Relaxed structures: CaGa5

Hydrostatic pressure was applied to CaGa5. The atoms and the lattice relaxed at each pressure.

CaGa5 (F-43m), at 0.5 GPa, relaxed in PBE (VASP):
{"group": "F-43m", "cell": {"a": 7.889}, "sites": [["Ca", "4a", 0, 0, 0], ["Ga", "4d", 0.25, 0.25, 0.75], ["Ga", "16e", 0.1244, 0.1244, 0.3756]]}

CaGa5 (F-43m), at 1 GPa, relaxed in PBE (VASP):
{"group": "F-43m", "cell": {"a": 7.863}, "sites": [["Ca", "4a", 0, 0, 0], ["Ga", "4d", 0.25, 0.25, 0.75], ["Ga", "16e", 0.1244, 0.1244, 0.3756]]}

CaGa5 (F-43m), at 2 GPa, relaxed in PBE (VASP):
{"group": "F-43m", "cell": {"a": 7.814}, "sites": [["Ca", "4a", 0, 0, 0], ["Ga", "4d", 0.25, 0.25, 0.75], ["Ga", "16e", 0.1244, 0.1244, 0.3756]]}
